Crystal record: LaZrCoAu (Amm2)

The starting structure is that of ZrNi (Cmcm), with half of the Zr replaced by La and Ni replaced by equal parts of Co and Au in one ordered arrangement.

How was it computed?
Structure relaxed by PBEsol in the program Quantum ESPRESSO. Relaxed separately: the machine-learned potential PET-OMat-S.

Computing times, on virtual CPUs of a shared server
Method | k-points | One run
PBEsol (Quantum ESPRESSO) | 9×11×11 | 2.5 min on 8 CPUs
r2SCAN (VASP) | 9×11×11 | not given
PET-OMat-S | n/a | under 1 s on 1 CPU
One run is the wall time to compute the 4-atom cell from scratch, at fixed geometry with those k-points, plus any analysis of its bands, orbitals and charges, which differs between methods.

A machine-learned potential finds that this structure, once disturbed, distorts and gains at least 36 meV per atom. The density of states is a broadened average over interpolated bands, and can be 20% or more from the value at the Fermi level itself. The properties listed below are for a state with no moment on Co. The Fermi velocity is from interpolated bands, which at times puts it 10 to 20% too low.

Where are the atoms?
Orthorhombic, Amm2 (No. 38), with a = 4.407 Å, b = 3.698 Å, c = 10.094 Å
Co 2a (0, 0, 0.9015)
Zr 2b (1/2, 0, 0.3642)
La 2a (0, 0, 0.6613)
Au 2b (1/2, 0, 0.0730)

What does the calculation predict?
Method | Formation energy (eV/atom) | Volume per atom (Å³) | Density of states at E_F (states/eV per atom) | Mean Fermi velocity (10⁵ m/s)
PBEsol | −0.274 | 20.56 | 0.87 | 3.3
PET-OMat-S | −0.320 | 21.56 | n/a | n/a

It has no band gap in PBEsol.

What is known of its stability?
At 0 K, PET-OMat-S finds it unstable against strain.